Relaxed structures: Ga2AlN3

In Ga2AlN3, every N atom was replaced by As or Sb. Each began in the structure of Ga2AlN3, and the atoms and the lattice relaxed within its symmetry.

Ga2AlN3 (P31m), relaxed in r2SCAN (our DFT code):
{"group": "P31m", "cell": {"a": 5.466, "c": 5.124}, "sites": [["Al", "2b", "1/3", "2/3", 0.9978], ["Ga", "1a", 0, 0, 0.9983], ["Ga", "3c", 0, 0.6644, 0.4993], ["N", "1a", 0, 0, 0.3796], ["N", "2b", "1/3", "2/3", 0.3672], ["N", "3c", 0, 0.6584, 0.8814]]}

Ga2AlN3 (P31m), relaxed in PBEsol (our DFT code):
{"group": "P31m", "cell": {"a": 5.469, "c": 5.128}, "sites": [["Al", "2b", "1/3", "2/3", 0.9976], ["Ga", "1a", 0, 0, 0.9985], ["Ga", "3c", 0, 0.6646, 0.4994], ["N", "1a", 0, 0, 0.3794], ["N", "2b", "1/3", "2/3", 0.3677], ["N", "3c", 0, 0.659, 0.8811]]}

Ga2AlN3 (P31m), relaxed in LDA (Quantum ESPRESSO):
{"group": "P31m", "cell": {"a": 5.427, "c": 5.091}, "sites": [["Al", "2b", "1/3", "2/3", 0.9977], ["Ga", "1a", 0, 0, 0.9986], ["Ga", "3c", 0, 0.6647, 0.4995], ["N", "1a", 0, 0, 0.3792], ["N", "2b", "1/3", "2/3", 0.3678], ["N", "3c", 0, 0.6593, 0.8809]]}

Ga2AlAs3 (P31m), relaxed in PBEsol (our DFT code):
{"group": "P31m", "cell": {"a": 6.917, "c": 6.578}, "sites": [["Al", "2b", "1/3", "2/3", 0.9995], ["As", "1a", 0, 0, 0.3746], ["As", "2b", "1/3", "2/3", 0.3744], ["As", "3c", 0, 0.6673, 0.8746], ["Ga", "1a", 0, 0, 0.0005], ["Ga", "3c", 0, 0.6668, 0.501]]}

Ga2AlAs3 (P31m), relaxed in LDA (Quantum ESPRESSO):
{"group": "P31m", "cell": {"a": 6.861, "c": 6.527}, "sites": [["Al", "2b", "1/3", "2/3", 0.9996], ["As", "1a", 0, 0, 0.3745], ["As", "2b", "1/3", "2/3", 0.3746], ["As", "3c", 0, 0.6675, 0.8744], ["Ga", "1a", 0, 0, 0.0005], ["Ga", "3c", 0, 0.6669, 0.5011]]}

Ga2AlSb3 (P31m), relaxed in r2SCAN (our DFT code):
{"group": "P31m", "cell": {"a": 7.504, "c": 7.146}, "sites": [["Al", "2b", "1/3", "2/3", 0.0001], ["Ga", "1a", 0, 0, 0.0004], ["Ga", "3c", 0, 0.6672, 0.501], ["Sb", "1a", 0, 0, 0.3739], ["Sb", "2b", "1/3", "2/3", 0.3755], ["Sb", "3c", 0, 0.6683, 0.8739]]}

Ga2AlSb3 (P31m), relaxed in PBEsol (our DFT code):
{"group": "P31m", "cell": {"a": 7.478, "c": 7.115}, "sites": [["Al", "2b", "1/3", "2/3", 0], ["Ga", "1a", 0, 0, 0.0005], ["Ga", "3c", 0, 0.6672, 0.5008], ["Sb", "1a", 0, 0, 0.3739], ["Sb", "2b", "1/3", "2/3", 0.3759], ["Sb", "3c", 0, 0.6686, 0.8738]]}
